Monoclinic CaGeAs2O8 from first principles

CaGeAs2O8 was derived from BaGeAs2O8 (C2/m) by replacing Ba by Ca.

How was it computed?
We optimised the atoms and lattice with plane-wave r2SCAN in VASP, keeping the symmetry. For comparison we relaxed it with the hybrid HSE06 (VASP) and PBEsol (GPAW).

Computing times, on virtual CPUs of a shared Intel Xeon server
Method | k-points | One run
r2SCAN (VASP) | 6×6×3 | not given
PBEsol (GPAW) | 6×6×3 | 4.3 min on 2 CPUs
revTPSS (VASP) | 6×6×3 | not given
MN12-L (VASP) | 6×6×3 | not given
LC-ωPBE (VASP) | 3×3×2 | not given
HSE06 (VASP) | 3×3×2 | not given
One run is the wall time to compute the 12-atom cell from scratch, at fixed geometry with those k-points, plus any analysis of its bands, orbitals and charges, which differs between methods. Semilocal runs correct the energies, forces and stresses of HSE06 (VASP) for a coarse k-mesh, and a single run's time leaves them out.

The HSE06 k-mesh is coarse, which can put its gap about 0.05 eV off.

Where are the atoms?
The crystal is monoclinic (C2/m). Its primitive cell in extended XYZ format, in Å:
12
Lattice="1.8055 -4.4187 0.0899 4.7729 0.0702 0.0899 -0.3818 0.2524 7.0358" pbc="T T T"
O 1.334 -0.882 3.715
O 4.863 -3.214 3.501
O 1.571 -1.038 6.625
O 4.626 -3.058 0.59
O 2.46 -3.308 2.201
O 3.737 -0.788 5.015
O 2.19 -3.129 5.015
O 4.007 -0.967 2.201
Ge -0.191 0.126 3.518
As 2.131 -1.409 5.112
As 4.066 -2.687 2.104
Ca 0 0 0

What does the calculation predict?
Property | Method and value
Band gap (eV) | r2SCAN gives 3.39, HSE06 gives 4.68, PBEsol gives 2.55
Formation energy (eV/atom) | r2SCAN gives −1.883, HSE06 gives −1.777, PBEsol gives −1.712
Volume per atom (Å³) | r2SCAN gives 12.46, HSE06 gives 12.63, PBEsol gives 12.52
Bulk modulus (GPa) | r2SCAN gives 78, PBEsol gives 71
Harmonic-mean electron mass (m_e) | r2SCAN gives 0.449

In r2SCAN the gap is indirect; the valence edge is mainly O p. LC-ωPBE typically makes a semiconductor's gap 4.5 eV too wide. The hybrid LC-ωPBE in the program VASP disagrees on the band gap, giving 10.32 eV.

What is known of its stability?
At 0 K, PBEsol finds it unstable, with imaginary vibration at the zone centre (down to 31i cm⁻¹).